Cubic HfFeHg4 from first principles

HfFeHg4 was built from HfFeZn4 (F-43m) by replacing Zn by Hg.

Method
We optimised the atoms and lattice with plane-wave PBEsol in our DFT code, keeping the symmetry. For comparison we relaxed it with the machine-learned potential SevenNet-l3i5, r2SCAN (VASP) and mBEEF (VASP).

Computing times, on virtual CPUs of a shared AMD EPYC server
Method | k-points | One run
PBEsol (our DFT code) | 9×9×9 | 60 s on 1 CPU
r2SCAN (VASP) | 9×9×9 | not given
mBEEF (VASP) | 9×9×9 | not given
HSE06 (our DFT code) | 5×5×5 | 1.8 min on 4 CPUs
HISS (our DFT code) | 5×5×5 | 2.2 min on 4 CPUs
SevenNet-l3i5 | n/a | under 1 s on 1 CPU
PBEsol+DMFT (w2dynamics) | 12×12×12 | not given
One run is the wall time to compute the 6-atom cell from scratch, at fixed geometry with those k-points, plus any analysis of its bands, orbitals and charges, which differs between methods. DMFT's k-points and times are for primitive cells, which can have fewer atoms, and one run covers its bands and all the iterations of its loop.

A machine-learned potential finds that this structure, once disturbed, distorts and gains at least 404 meV per atom. mBEEF is a meta-GGA that was fitted to molecules, solids and adsorption together. The density of states is a broadened average over interpolated bands, and can be 20% or more from the value at the Fermi level itself. Bulk HfFeHg4 was computed with parallel spins. At its relaxed geometry under PBEsol, the lower of two antiparallel starts ends within 15 meV per magnetic atom, so the true order is left open.

Properties
Property | PBEsol | SevenNet-l3i5 | r2SCAN | mBEEF
Formation energy (eV/atom) | 0.490 | 0.594 | 0.581 | 0.509
Spin moment per atom (μB) | 0.33 | n/a | 0.35 | 0.32
Volume per atom (Å³) | 20.13 | 21.69 | 21.02 | 20.47
Density of states at E_F (states/eV per atom) | 0.62 | n/a | 0.48 | 0.49
Highest phonon at Γ (cm⁻¹) | 226 | 185 | n/a | n/a

It has no band gap in PBEsol, and the states at the Fermi level are mainly Fe d and Hf d. Dynamical mean-field theory (PBEsol+DMFT in w2dynamics; U = 6.6 eV and J = 0.82 eV on Fe d) describes the paramagnet at 600 K. Such results depend on U and J. The paramagnet is a bad metal, in which d electrons of Fe scatter too strongly to form quasiparticles, so it has no mass enhancement. It has unscreened d moments of up to 2.2 μB.

Stability
At 0 K, PBEsol finds it unstable, with imaginary vibration at the zone centre (down to 65i cm⁻¹). In PBEsol it is unstable against its elements.

Structure
The crystal is cubic (F-43m). Its primitive cell in POSCAR format:
HfFeHg4
1.0
0 3.9234 3.9234
3.9234 0 3.9234
3.9234 3.9234 0
Fe Hg Hf
1 4 1
Direct
0.75 0.75 0.75
0.3751 0.8747 0.3751
0.3751 0.3751 0.8747
0.3751 0.3751 0.3751
0.8747 0.3751 0.3751
0 0 0